Cubic VFe3Se4 from first principles

VFe3Se4 was derived from VNi3Se4 (P-43m) by replacing Ni by Fe.

The geometry is from PBEsol (our DFT code, 420 eV cutoff) under symmetry constraints. Values from the machine-learned potential PET-OMat-S follow a separate relaxation.

Computing times, on virtual CPUs of a shared AMD EPYC server
Method | k-points | One run
PBEsol (our DFT code) | 7×7×7 | 53 s on 1 CPU
r2SCAN (our DFT code) | 7×7×7 | 75 s on 1 CPU
r2SCAN+SOC (VASP) | 7×7×7 | not given
mBEEF (VASP) | 7×7×7 | not given
HSE06 (VASP) | 6×6×6 | not given
PET-OMat-S | n/a | under 1 s on 1 CPU
PBEsol+DMFT (w2dynamics) | 6×6×6 | not given
One run is the wall time to compute the 8-atom cell from scratch, at fixed geometry with those k-points, plus any analysis of its bands, orbitals and charges, which differs between methods. HSE06 (VASP) takes its exact exchange from every second k-point along each axis. DMFT's k-points and times are for primitive cells, which can have fewer atoms, and one run covers its bands and all the iterations of its loop.

The density of states is a broadened average over interpolated bands, and can be 20% or more from the value at the Fermi level itself. Bulk VFe3Se4 was computed with parallel spins. At its relaxed geometry under PBEsol, one antiparallel start ends within 15 meV per magnetic atom, so the true order is left open.

The crystal is cubic (P-43m). Its primitive cell in POSCAR format:
VFe3Se4
1.0
0 -3.8511 3.8511
0 3.8511 3.8511
-5.4463 0 0
V Fe Se
1 3 4
Direct
0.5 0.5 0.5
0 0.5 0.5
0.5 0 0.5
0.5 0.5 0
0.245 0.245 0.245
0.245 0.755 0.755
0.755 0.755 0.245
0.755 0.245 0.755

At 0 K, PBEsol finds no imaginary vibration at the zone centre, though PET-OMat-S finds almost no stiffness against one strain.

Property | PBEsol | PET-OMat-S
Formation energy (eV/atom) | −0.275 | −0.305
Spin moment per atom (μB) | 1.11 | n/a
Volume per atom (Å³) | 20.19 | 21.55
Bulk modulus (GPa) | 31 | n/a
Density of states at E_F (states/eV per atom) | 0.97 | n/a
Shear modulus (GPa) | 10 | n/a
Debye temperature from elasticity (K) | 163 | n/a
Highest phonon at Γ (cm⁻¹) | 312 | 297

It has no band gap in PBEsol, and the states at the Fermi level are mainly Fe d. The hybrid HSE06 in our DFT code has no result, as its electronic state failed the program's own checks. Dynamical mean-field theory (PBEsol+DMFT in w2dynamics; U = 6.6 eV and J = 0.82 eV on Fe d; U = 4.9 eV and J = 0.64 eV on V d; a static U of 3 eV on Se p) describes the paramagnet at 600 K. Such results depend on U and J, and a gap is typically 0.6 eV off. The paramagnet is an insulator, whose states are 78% V and Fe d just below the gap and 88% just above. It has a gap of about 0.2 eV and unscreened d moments of up to 2.7 μB.